Tetragonal Mg6NiPtPd4 from first principles

This crystal was modelled from Mg3PtPd2 (P4/mmm) by replacing 50% of the Pt by Ni in an ordered pattern.

How was it computed?
The geometry is from r2SCAN (500 eV cutoff) under symmetry constraints. Values from the hybrid HSE06, PBEsol and the machine-learned potential MACE-MPA-0 follow a separate relaxation.

Computing times, on virtual CPUs of a shared AMD EPYC server
Method | k-points | One run
r2SCAN | 8×8×8 | 1.8 min on 1 CPU
PBEsol | 8×8×8 | 63 s on 1 CPU
r2SCAN+rVV10 | 8×8×8 | 64 s on 1 CPU
HISS | 8×8×8 | 45 s on 16 CPUs
HSE06 | 8×8×8 | 47 s on 16 CPUs
MACE-MPA-0 | n/a | under 1 s on 1 CPU
PBEsol+DMFT (w2dynamics) | 8×8×8 | not given
One run is the wall time to compute the 12-atom cell from scratch, at fixed geometry with those k-points, plus any analysis of its bands, orbitals and charges, which differs between methods. DMFT's k-points and times are for primitive cells, which can have fewer atoms, and one run covers its bands and all the iterations of its loop.

The properties listed below are for a state with no moment on Ni. HSE06 tends to make a metal's bands too wide and its moments too large, so a GGA is often nearer to measurement. The density of states is a broadened average over interpolated bands, and can be 20% or more from the value at the Fermi level itself.

Where are the atoms?
The crystal is tetragonal, I4/mmm (No. 139), with a = 4.258 Å, c = 20.290 Å. Its sites are Mg 4d (0, 1/2, 1/4), 8g (0, 1/2, 0.0809); Pd 4e (0, 0, 0.3346), 4e (0, 0, 0.1661); Ni 2b (0, 0, 1/2); Pt 2a (0, 0, 0).

What is known of its stability?
At 0 K, r2SCAN finds no imaginary vibration at the zone centre. Its r2SCAN energy of mixing from Mg3PtPd2 and Mg3NiPd2 in the P4/mmm structure is −9 meV/atom.

What does the calculation predict?
Property | r2SCAN | HSE06 | PBEsol | MACE-MPA-0
Formation energy (eV/atom) | −0.654 | −0.777 | −0.625 | −0.666
Volume per atom (Å³) | 15.33 | 15.43 | 15.18 | 15.73
Bulk modulus (GPa) | n/a | n/a | 110 | 93
Density of states within 0.4 eV of E_F (states/eV per atom) | 0.29 | 0.24 | 0.30 | n/a
Shear modulus (GPa) | n/a | n/a | 48 | 34
Debye temperature from elasticity (K) | n/a | n/a | 338 | 289

It has no band gap in r2SCAN. It has none in HISS or HSE06 either. The force field EAM has no result, as it relaxes the crystal to another structure. Dynamical mean-field theory (PBEsol+DMFT in w2dynamics; U = 8.5 eV and J = 0.93 eV on Ni d) describes the paramagnet at 600 K. Such results depend on U and J. The paramagnet is a Fermi liquid. It has a mass enhancement of 1.1 and no large unscreened d moment.